Relaxed structures: GeSi7

In GeSi7, every Ge atom was replaced by C or Pb. Each began in the structure of GeSi7, and the atoms and the lattice relaxed within its symmetry.

PbSi7 (I-42m), relaxed in r2SCAN (VASP):
{"group": "I-42m", "cell": {"a": 5.608, "c": 11.193}, "sites": [["Pb", "2b", 0, 0, 0.5], ["Si", "2a", 0, 0, 0], ["Si", "4d", 0, 0.5, 0.25], ["Si", "8i", 0.2288, 0.2288, 0.8672]]}

PbSi7 (I-42m), held on the lattice of GeSi7, relaxed in r2SCAN (VASP):
{"group": "I-42m", "cell": {"a": 5.465, "c": 10.929}, "sites": [["Pb", "2b", 0, 0, 0.5], ["Si", "2a", 0, 0, 0], ["Si", "4d", 0, 0.5, 0.25], ["Si", "8i", 0.2284, 0.2284, 0.8669]]}

PbSi7 (I-42m), held on the lattice of GeSi7, relaxed in PBE (VASP):
{"group": "I-42m", "cell": {"a": 5.496, "c": 11.009}, "sites": [["Pb", "2b", 0, 0, 0.5], ["Si", "2a", 0, 0, 0], ["Si", "4d", 0, 0.5, 0.25], ["Si", "8i", 0.2275, 0.2275, 0.8665]]}
